Relaxed structures: ZrPt2S3Se3

In ZrPt2S3Se3, one Se atom in 12 (site 2 of 3) was replaced by Cl, As or Te. All runs used one cell of 36 atoms, in which the atoms and the lattice relaxed.

ZrPt2S3Se3 (P3m1), relaxed in r2SCAN+D3(BJ) (our DFT code):
{"group": "P3m1", "cell": {"a": 3.658, "c": 16.582}, "sites": [["Pt", "1a", 0, 0, 0.3356], ["Pt", "1a", 0, 0, 0.6661], ["S", "1b", "1/3", "2/3", 0.7382], ["S", "1c", "2/3", "1/3", 0.2635], ["S", "1c", "2/3", "1/3", 0.908], ["Se", "1b", "1/3", "2/3", 0.0931], ["Se", "1b", "1/3", "2/3", 0.4146], ["Se", "1c", "2/3", "1/3", 0.5872], ["Zr", "1a", 0, 0, 0.9938]]}

ZrPt2S3Se3 (P3m1), relaxed in rVV10 (our DFT code):
{"group": "P3m1", "cell": {"a": 3.726, "c": 16.469}, "sites": [["Pt", "1a", 0, 0, 0.3346], ["Pt", "1a", 0, 0, 0.6638], ["S", "1b", "1/3", "2/3", 0.093], ["S", "1b", "1/3", "2/3", 0.7379], ["S", "1c", "2/3", "1/3", 0.2605], ["Se", "1b", "1/3", "2/3", 0.4159], ["Se", "1c", "2/3", "1/3", 0.5824], ["Se", "1c", "2/3", "1/3", 0.9053], ["Zr", "1a", 0, 0, 0.0067]]}

ZrPt2S3Se3 (P3m1), relaxed in BEEF-vdW (VASP) (doubtful: it relaxed to a cell whose proportions differ from the given one's by over 8%):
{"group": "P3m1", "cell": {"a": 3.697, "c": 18.417}, "sites": [["Pt", "1a", 0, 0, 0.3333], ["Pt", "1a", 0, 0, 0.6691], ["S", "1b", "1/3", "2/3", 0.2675], ["S", "1b", "1/3", "2/3", 0.9161], ["S", "1c", "2/3", "1/3", 0.7349], ["Se", "1b", "1/3", "2/3", 0.5963], ["Se", "1c", "2/3", "1/3", 0.0836], ["Se", "1c", "2/3", "1/3", 0.4061], ["Zr", "1a", 0, 0, 0.9931]]}

ZrPt2S3Se3 (P3m1), relaxed in r2SCAN+rVV10 (our DFT code):
{"group": "P3m1", "cell": {"a": 3.659, "c": 16.66}, "sites": [["Pt", "1a", 0, 0, 0.3338], ["Pt", "1a", 0, 0, 0.6646], ["S", "1b", "1/3", "2/3", 0.2619], ["S", "1c", "2/3", "1/3", 0.0917], ["S", "1c", "2/3", "1/3", 0.7365], ["Se", "1b", "1/3", "2/3", 0.5859], ["Se", "1b", "1/3", "2/3", 0.9071], ["Se", "1c", "2/3", "1/3", 0.4125], ["Zr", "1a", 0, 0, 0.0061]]}

ZrPt2S3Se3 (P3m1), relaxed in HSE06+D3(BJ) (our DFT code):
{"group": "P3m1", "cell": {"a": 3.626, "c": 15.694}, "sites": [["Pt", "1a", 0, 0, 0.3378], ["Pt", "1a", 0, 0, 0.661], ["S", "1b", "1/3", "2/3", 0.0963], ["S", "1b", "1/3", "2/3", 0.7362], ["S", "1c", "2/3", "1/3", 0.2626], ["Se", "1b", "1/3", "2/3", 0.42], ["Se", "1c", "2/3", "1/3", 0.5787], ["Se", "1c", "2/3", "1/3", 0.9015], ["Zr", "1a", 0, 0, 0.006]]}

Cl substituting for Se (site 2 of 3) in ZrPt2S3Se3 (P3m1), 1 in 12, relaxed in r2SCAN+D3(BJ) (our DFT code):
{"group": "P3m1", "cell": {"a": 7.307, "c": 16.616}, "sites": [["Cl", "1a", 0, 0, 0.4112], ["Pt", "1b", "1/3", "2/3", 0.3343], ["Pt", "1b", "1/3", "2/3", 0.6654], ["Pt", "3d", 0.3335, 0.1667, 0.665], ["Pt", "3d", 0.3424, 0.1712, 0.3315], ["S", "1a", 0, 0, 0.0923], ["S", "1a", 0, 0, 0.7369], ["S", "1c", "2/3", "1/3", 0.2619], ["S", "3d", 0.1681, 0.3361, 0.261], ["S", "3d", 0.5002, 0.0003, 0.0924], ["S", "3d", 0.5002, 0.0004, 0.7371], ["Se", "1c", "2/3", "1/3", 0.5861], ["Se", "1c", "2/3", "1/3", 0.9071], ["Se", "3d", 0.1668, 0.3336, 0.9072], ["Se", "3d", 0.167, 0.3339, 0.5859], ["Se", "3d", 0.5005, 0.001, 0.4131], ["Zr", "1b", "1/3", "2/3", 0.0063], ["Zr", "3d", 0.3333, 0.1667, 0.0063]]}

Cl substituting for Se (site 2 of 3) in ZrPt2S3Se3 (P3m1), 1 in 12, relaxed in rVV10 (our DFT code):
{"group": "P3m1", "cell": {"a": 7.443, "c": 16.49}, "sites": [["Cl", "1a", 0, 0, 0.4149], ["Pt", "1b", "1/3", "2/3", 0.3348], ["Pt", "1b", "1/3", "2/3", 0.6649], ["Pt", "3d", 0.3335, 0.1668, 0.6642], ["Pt", "3d", 0.3418, 0.1709, 0.3318], ["S", "1a", 0, 0, 0.0934], ["S", "1a", 0, 0, 0.7382], ["S", "1c", "2/3", "1/3", 0.2607], ["S", "3d", 0.1678, 0.3357, 0.2595], ["S", "3d", 0.5002, 0.0004, 0.0936], ["S", "3d", 0.5003, 0.0007, 0.7385], ["Se", "1c", "2/3", "1/3", 0.583], ["Se", "1c", "2/3", "1/3", 0.9056], ["Se", "3d", 0.1669, 0.3337, 0.9057], ["Se", "3d", 0.1672, 0.3345, 0.5827], ["Se", "3d", 0.5005, 0.0009, 0.4161], ["Zr", "1b", "1/3", "2/3", 0.0068], ["Zr", "3d", 0.3334, 0.1667, 0.0069]]}

Cl substituting for Se (site 2 of 3) in ZrPt2S3Se3 (P3m1), 1 in 12, relaxed in BEEF-vdW (VASP) (doubtful: it relaxed to a cell whose proportions differ from the given one's by over 8%):
{"group": "P3m1", "cell": {"a": 7.388, "c": 18.377}, "sites": [["Cl", "1a", 0, 0, 0.4045], ["Pt", "1b", "1/3", "2/3", 0.3311], ["Pt", "1b", "1/3", "2/3", 0.6674], ["Pt", "3d", 0.3334, 0.1667, 0.6672], ["Pt", "3d", 0.3432, 0.1716, 0.3286], ["S", "1a", 0, 0, 0.0843], ["S", "1a", 0, 0, 0.7332], ["S", "1c", "2/3", "1/3", 0.2646], ["S", "3d", 0.1682, 0.3364, 0.264], ["S", "3d", 0.5001, 0.0002, 0.7332], ["S", "3d", 0.5001, 0.0003, 0.0844], ["Se", "1c", "2/3", "1/3", 0.5943], ["Se", "1c", "2/3", "1/3", 0.9163], ["Se", "3d", 0.1668, 0.3336, 0.9164], ["Se", "3d", 0.1668, 0.3336, 0.5942], ["Se", "3d", 0.5005, 0.0009, 0.404], ["Zr", "1b", "1/3", "2/3", 0.0072], ["Zr", "3d", 0.3333, 0.1666, 0.007]]}

Cl substituting for Se (site 2 of 3) in ZrPt2S3Se3 (P3m1), 1 in 12, relaxed in r2SCAN+rVV10 (our DFT code):
{"group": "P3m1", "cell": {"a": 7.309, "c": 16.701}, "sites": [["Cl", "1a", 0, 0, 0.4105], ["Pt", "1b", "1/3", "2/3", 0.3341], ["Pt", "1b", "1/3", "2/3", 0.6657], ["Pt", "3d", 0.3335, 0.1667, 0.6654], ["Pt", "3d", 0.3427, 0.1713, 0.3313], ["S", "1a", 0, 0, 0.0919], ["S", "1a", 0, 0, 0.7371], ["S", "1c", "2/3", "1/3", 0.2619], ["S", "3d", 0.1682, 0.3363, 0.261], ["S", "3d", 0.5001, 0.0003, 0.0919], ["S", "3d", 0.5002, 0.0004, 0.7373], ["Se", "1c", "2/3", "1/3", 0.5868], ["Se", "1c", "2/3", "1/3", 0.9073], ["Se", "3d", 0.1668, 0.3337, 0.9074], ["Se", "3d", 0.1669, 0.3339, 0.5866], ["Se", "3d", 0.5005, 0.001, 0.4126], ["Zr", "1b", "1/3", "2/3", 0.0061], ["Zr", "3d", 0.3333, 0.1667, 0.0061]]}

As substituting for Se (site 2 of 3) in ZrPt2S3Se3 (P3m1), 1 in 12, relaxed in r2SCAN+D3(BJ) (our DFT code):
{"group": "P3m1", "cell": {"a": 7.35, "c": 16.064}, "sites": [["As", "1a", 0, 0, 0.4222], ["Pt", "1b", "1/3", "2/3", 0.3431], ["Pt", "1b", "1/3", "2/3", 0.6551], ["Pt", "3d", 0.3328, 0.1664, 0.3438], ["Pt", "3d", 0.3331, 0.1666, 0.6563], ["S", "1a", 0, 0, 0.0939], ["S", "1a", 0, 0, 0.7305], ["S", "1c", "2/3", "1/3", 0.2628], ["S", "3d", 0.0009, 0.5004, 0.7298], ["S", "3d", 0.1648, 0.3297, 0.2706], ["S", "3d", 0.5002, 0.0004, 0.094], ["Se", "1c", "2/3", "1/3", 0.5765], ["Se", "1c", "2/3", "1/3", 0.9038], ["Se", "3d", 0.165, 0.3301, 0.5752], ["Se", "3d", 0.1668, 0.3336, 0.904], ["Se", "3d", 0.5006, 0.0012, 0.4221], ["Zr", "1b", "1/3", "2/3", 0.0066], ["Zr", "3d", 0.3333, 0.1666, 0.006]]}

As substituting for Se (site 2 of 3) in ZrPt2S3Se3 (P3m1), 1 in 12, relaxed in rVV10 (our DFT code):
{"group": "P3m1", "cell": {"a": 7.481, "c": 16.141}, "sites": [["As", "1a", 0, 0, 0.4213], ["Pt", "1b", "1/3", "2/3", 0.3401], ["Pt", "1b", "1/3", "2/3", 0.6584], ["Pt", "3d", 0.3326, 0.1663, 0.3406], ["Pt", "3d", 0.3332, 0.1666, 0.6594], ["S", "1a", 0, 0, 0.0939], ["S", "1a", 0, 0, 0.7348], ["S", "1c", "2/3", "1/3", 0.2585], ["S", "3d", 0.0006, 0.5003, 0.7342], ["S", "3d", 0.1649, 0.3297, 0.2664], ["S", "3d", 0.5003, 0.0007, 0.0939], ["Se", "1c", "2/3", "1/3", 0.5775], ["Se", "1c", "2/3", "1/3", 0.9031], ["Se", "3d", 0.1653, 0.3305, 0.5764], ["Se", "3d", 0.1669, 0.3338, 0.9034], ["Se", "3d", 0.5007, 0.0015, 0.421], ["Zr", "1b", "1/3", "2/3", 0.0074], ["Zr", "3d", 0.3332, 0.1666, 0.0064]]}

As substituting for Se (site 2 of 3) in ZrPt2S3Se3 (P3m1), 1 in 12, relaxed in BEEF-vdW (VASP):
{"group": "P3m1", "cell": {"a": 7.439, "c": 17.406}, "sites": [["As", "1a", 0, 0, 0.4208], ["Pt", "1b", "1/3", "2/3", 0.3473], ["Pt", "1b", "1/3", "2/3", 0.6504], ["Pt", "3d", 0.3331, 0.1665, 0.3477], ["Pt", "3d", 0.3331, 0.1666, 0.6514], ["S", "1a", 0, 0, 0.0878], ["S", "1a", 0, 0, 0.7209], ["S", "1c", "2/3", "1/3", 0.2709], ["S", "3d", 0.0006, 0.5003, 0.7204], ["S", "3d", 0.1649, 0.3298, 0.2794], ["S", "3d", 0.5, 0, 0.0877], ["Se", "1c", "2/3", "1/3", 0.5762], ["Se", "1c", "2/3", "1/3", 0.9118], ["Se", "3d", 0.1653, 0.3306, 0.5752], ["Se", "3d", 0.1667, 0.3333, 0.9118], ["Se", "3d", 0.5008, 0.0016, 0.4216], ["Zr", "1b", "1/3", "2/3", 0.0072], ["Zr", "3d", 0.3333, 0.1667, 0.0071]]}

As substituting for Se (site 2 of 3) in ZrPt2S3Se3 (P3m1), 1 in 12, relaxed in r2SCAN+rVV10 (our DFT code):
{"group": "P3m1", "cell": {"a": 7.356, "c": 16.138}, "sites": [["As", "1a", 0, 0, 0.4222], ["Pt", "1b", "1/3", "2/3", 0.3435], ["Pt", "1b", "1/3", "2/3", 0.6549], ["Pt", "3d", 0.3328, 0.1664, 0.3442], ["Pt", "3d", 0.3331, 0.1666, 0.656], ["S", "1a", 0, 0, 0.0936], ["S", "1a", 0, 0, 0.7301], ["S", "1c", "2/3", "1/3", 0.2633], ["S", "3d", 0.0008, 0.5004, 0.7294], ["S", "3d", 0.1649, 0.3297, 0.2712], ["S", "3d", 0.5002, 0.0003, 0.0935], ["Se", "1c", "2/3", "1/3", 0.5766], ["Se", "1c", "2/3", "1/3", 0.904], ["Se", "3d", 0.1651, 0.3301, 0.5753], ["Se", "3d", 0.1668, 0.3336, 0.9041], ["Se", "3d", 0.5006, 0.0013, 0.4222], ["Zr", "1b", "1/3", "2/3", 0.0064], ["Zr", "3d", 0.3333, 0.1666, 0.0058]]}

Te substituting for Se (site 2 of 3) in ZrPt2S3Se3 (P3m1), 1 in 12, relaxed in r2SCAN+D3(BJ) (our DFT code):
{"group": "P3m1", "cell": {"a": 7.338, "c": 16.702}, "sites": [["Pt", "1b", "1/3", "2/3", 0.3315], ["Pt", "1b", "1/3", "2/3", 0.6682], ["Pt", "3d", 0.3336, 0.1668, 0.6668], ["Pt", "3d", 0.3368, 0.1684, 0.3311], ["S", "1a", 0, 0, 0.0905], ["S", "1a", 0, 0, 0.738], ["S", "1c", "2/3", "1/3", 0.2548], ["S", "3d", 0.0002, 0.5001, 0.0903], ["S", "3d", 0.1663, 0.3326, 0.2606], ["S", "3d", 0.5008, 0.0017, 0.7385], ["Se", "1c", "2/3", "1/3", 0.5883], ["Se", "1c", "2/3", "1/3", 0.9074], ["Se", "3d", 0.1666, 0.3332, 0.9071], ["Se", "3d", 0.1678, 0.3356, 0.5893], ["Se", "3d", 0.5005, 0.0011, 0.4091], ["Te", "1a", 0, 0, 0.4207], ["Zr", "1b", "1/3", "2/3", 0.0055], ["Zr", "3d", 0.3333, 0.1667, 0.0056]]}

Te substituting for Se (site 2 of 3) in ZrPt2S3Se3 (P3m1), 1 in 12, relaxed in rVV10 (our DFT code):
{"group": "P3m1", "cell": {"a": 7.474, "c": 16.589}, "sites": [["Pt", "1b", "1/3", "2/3", 0.3321], ["Pt", "1b", "1/3", "2/3", 0.6679], ["Pt", "3d", 0.3336, 0.1668, 0.6662], ["Pt", "3d", 0.3368, 0.1684, 0.3316], ["S", "1a", 0, 0, 0.0915], ["S", "1a", 0, 0, 0.7395], ["S", "1c", "2/3", "1/3", 0.2535], ["S", "3d", 0.0002, 0.5001, 0.0912], ["S", "3d", 0.1663, 0.3327, 0.2591], ["S", "3d", 0.5009, 0.0019, 0.7401], ["Se", "1c", "2/3", "1/3", 0.5852], ["Se", "1c", "2/3", "1/3", 0.9059], ["Se", "3d", 0.1666, 0.3332, 0.9055], ["Se", "3d", 0.168, 0.336, 0.5864], ["Se", "3d", 0.5006, 0.0012, 0.412], ["Te", "1a", 0, 0, 0.4237], ["Zr", "1b", "1/3", "2/3", 0.0062], ["Zr", "3d", 0.3333, 0.1666, 0.0061]]}

Te substituting for Se (site 2 of 3) in ZrPt2S3Se3 (P3m1), 1 in 12, relaxed in BEEF-vdW (VASP) (doubtful: it relaxed to a cell whose proportions differ from the given one's by over 8%):
{"group": "P3m1", "cell": {"a": 7.417, "c": 18.474}, "sites": [["Pt", "1b", "1/3", "2/3", 0.3286], ["Pt", "1b", "1/3", "2/3", 0.6703], ["Pt", "3d", 0.3334, 0.1667, 0.67], ["Pt", "3d", 0.3364, 0.1682, 0.3284], ["S", "1a", 0, 0, 0.0818], ["S", "1a", 0, 0, 0.7353], ["S", "1c", "2/3", "1/3", 0.2585], ["S", "3d", 0.0001, 0.5001, 0.0817], ["S", "3d", 0.1662, 0.3324, 0.2637], ["S", "3d", 0.5002, 0.0005, 0.7354], ["Se", "1c", "2/3", "1/3", 0.5977], ["Se", "1c", "2/3", "1/3", 0.9155], ["Se", "3d", 0.1666, 0.3332, 0.9154], ["Se", "3d", 0.1669, 0.3339, 0.598], ["Se", "3d", 0.5004, 0.0007, 0.4004], ["Te", "1a", 0, 0, 0.4116], ["Zr", "1b", "1/3", "2/3", 0.0054], ["Zr", "3d", 0.3333, 0.1667, 0.0054]]}

Te substituting for Se (site 2 of 3) in ZrPt2S3Se3 (P3m1), 1 in 12, relaxed in r2SCAN+rVV10 (our DFT code):
{"group": "P3m1", "cell": {"a": 7.341, "c": 16.787}, "sites": [["Pt", "1b", "1/3", "2/3", 0.3312], ["Pt", "1b", "1/3", "2/3", 0.6687], ["Pt", "3d", 0.3336, 0.1668, 0.6672], ["Pt", "3d", 0.3368, 0.1684, 0.3308], ["S", "1a", 0, 0, 0.0901], ["S", "1a", 0, 0, 0.7382], ["S", "1c", "2/3", "1/3", 0.2548], ["S", "3d", 0.0002, 0.5001, 0.0899], ["S", "3d", 0.1663, 0.3326, 0.2605], ["S", "3d", 0.5008, 0.0017, 0.7387], ["Se", "1c", "2/3", "1/3", 0.589], ["Se", "1c", "2/3", "1/3", 0.9076], ["Se", "3d", 0.1666, 0.3332, 0.9073], ["Se", "3d", 0.1678, 0.3356, 0.59], ["Se", "3d", 0.5005, 0.0011, 0.4085], ["Te", "1a", 0, 0, 0.4201], ["Zr", "1b", "1/3", "2/3", 0.0054], ["Zr", "3d", 0.3333, 0.1667, 0.0054]]}

Te substituting for Se (site 2 of 3) in ZrPt2S3Se3 (P3m1), 1 in 12, relaxed in HSE06+D3(BJ) (our DFT code):
{"group": "P3m1", "cell": {"a": 7.274, "c": 15.781}, "sites": [["Pt", "1b", "1/3", "2/3", 0.3359], ["Pt", "1b", "1/3", "2/3", 0.6651], ["Pt", "3d", 0.3337, 0.1669, 0.6627], ["Pt", "3d", 0.3373, 0.1686, 0.3351], ["S", "1a", 0, 0, 0.0951], ["S", "1a", 0, 0, 0.7372], ["S", "1c", "2/3", "1/3", 0.2555], ["S", "3d", 0.0005, 0.5003, 0.0946], ["S", "3d", 0.1664, 0.3329, 0.2617], ["S", "3d", 0.5013, 0.0027, 0.738], ["Se", "1c", "2/3", "1/3", 0.5809], ["Se", "1c", "2/3", "1/3", 0.9022], ["Se", "3d", 0.1665, 0.333, 0.9016], ["Se", "3d", 0.1684, 0.3368, 0.5823], ["Se", "3d", 0.5006, 0.0012, 0.4168], ["Te", "1a", 0, 0, 0.4282], ["Zr", "1b", "1/3", "2/3", 0.0053], ["Zr", "3d", 0.3333, 0.1666, 0.0055]]}
